Relaxed structures: InAlAsBi

Shear strain was applied to InAlAsBi between [010] and [001]. The strain is the decrease of the right angle between them, in hundredths of a radian. Indices refer to the conventional cell of the ordered crystal (Pmm2). Only the atoms relaxed in the strained cells.

InAlAsBi (Pmm2), +1.2% shear strain between [010] and [001], relaxed in PBEsol (VASP):
{"group": "Pm", "cell": {"a": 4.413, "b": 4.342, "c": 6.223, "beta": 90.69}, "sites": [["Al", "1b", 0.4985, 0.5, 0.5236], ["As", "1a", 0.5012, 0, 0.7324], ["Bi", "1b", 0.9958, 0.5, 0.2696], ["In", "1a", 0.0045, 0, 0.9743]]}

InAlAsBi (Pmm2), +2.4% shear strain between [010] and [001], relaxed in PBEsol (VASP):
{"group": "Pm", "cell": {"a": 4.413, "b": 4.342, "c": 6.223, "beta": 91.38}, "sites": [["Al", "1b", 0.4977, 0.5, 0.5237], ["As", "1a", 0.5018, 0, 0.7324], ["Bi", "1b", 0.9923, 0.5, 0.2694], ["In", "1a", 0.0083, 0, 0.9745]]}

InAlAsBi (Pmm2), +3.6% shear strain between [010] and [001], relaxed in PBEsol (VASP):
{"group": "Pm", "cell": {"a": 4.413, "b": 4.342, "c": 6.224, "beta": 92.06}, "sites": [["Al", "1b", 0.4966, 0.5, 0.5237], ["As", "1a", 0.5025, 0, 0.7325], ["Bi", "1b", 0.9886, 0.5, 0.2692], ["In", "1a", 0.0123, 0, 0.9746]]}
